Relaxed structures: HgSe

In HgSe, every Hg atom was replaced by Zn or Cd. Each began in the structure of HgSe, and the atoms and the lattice relaxed within its symmetry.

CdSe (P3221), relaxed in PBE+D3(BJ) (Quantum ESPRESSO):
{"group": "P3_221", "cell": {"a": 4.137, "c": 9.841}, "sites": [["Cd", "3a", 0, 0.387, "1/3"], ["Se", "3b", 0, 0.4377, "5/6"]]}

CdSe (P3221), held on the lattice of HgSe, relaxed in PBE+D3(BJ) (VASP) (doubtful):
{"group": "P3_221", "cell": {"a": 4.284, "c": 9.786}, "sites": [["Cd", "3a", 0, 0.4394, "1/3"], ["Se", "3b", 0, 0.4715, "5/6"]]}
